Crystal record: NaAlI4 (I-4)

The starting structure is a calculated one from the Alexandria database (agm003741178).

VASP relaxed the cell in r2SCAN, with PBE PAW potentials (Na_pv, Al, I), a 520 eV cutoff, Gaussian smearing of 0.02 eV. A copy was also relaxed with the hybrid HSE06 (VASP), PBEsol (GPAW) and the machine-learned potential PET-OMat-S.

Computing times, on virtual CPUs of a shared Intel Xeon server
Method | k-points | One run
r2SCAN (VASP) | 5×5×5 | not given
r2SCAN (GPAW) | 5×5×5 | 3.1 min on 2 CPUs
PBEsol (GPAW) | 5×5×5 | 69 s on 2 CPUs
mBJ (VASP) | 5×5×5 | not given
HSE06 (VASP) | 4×4×4 | not given
DD-r2SCANH (VASP) | 3×3×3 | not given
PET-OMat-S | n/a | under 1 s on 1 CPU
One run is the wall time to compute the 6-atom cell from scratch, at fixed geometry with those k-points, plus any analysis of its bands, orbitals and charges, which differs between methods. One run of DD-r2SCANH (VASP) leaves out the run for its permittivity. Semilocal runs correct the energies, forces and stresses of HSE06 (VASP) for a coarse k-mesh, and a single run's time leaves them out.

Spin-orbit coupling is left out of the properties listed below, though the crystal holds I. The formation energy's elemental references include the I2 molecule.

The crystal is tetragonal, I-4 (No. 82), with a = 7.195 Å, c = 10.988 Å. Its sites are Na 2a (0, 0, 0); Al 2d (1/2, 0, 1/4); I 8g (0.315, 0.231, 0.1216). Na has 4 I at 3.11 Å; Al has 4 I at 2.55 Å.

At 0 K, r2SCAN finds a vibration that is very soft or unstable, though SG4 in the program VASP finds no imaginary vibration at the zone centre.

Property | r2SCAN | HSE06 | PBEsol | PET-OMat-S
Band gap (eV) | 4.38 | 4.80 | 3.68 | n/a
Formation energy (eV/atom) | −1.181 | −1.099 | −1.063 | −1.035
Volume per atom (Å³) | 47.41 | 50.01 | 45.28 | 51.08
Bulk modulus (GPa) | n/a | n/a | 5 | 3
Harmonic-mean electron mass (m_e) | n/a | n/a | 0.401 | n/a
Harmonic-mean hole mass (m_e) | 2.14 | n/a | n/a | n/a
Shear modulus (GPa) | n/a | n/a | 1 | 2

In r2SCAN the gap is indirect; the valence edge is mainly I p; the conduction edge is mainly I p, I s and Al s. mBJ in the program VASP disagrees on the harmonic-mean electron mass, giving 1.681 m_e. The hybrid DD-r2SCANH in the program VASP disagrees on the band gap, giving 6.27 eV.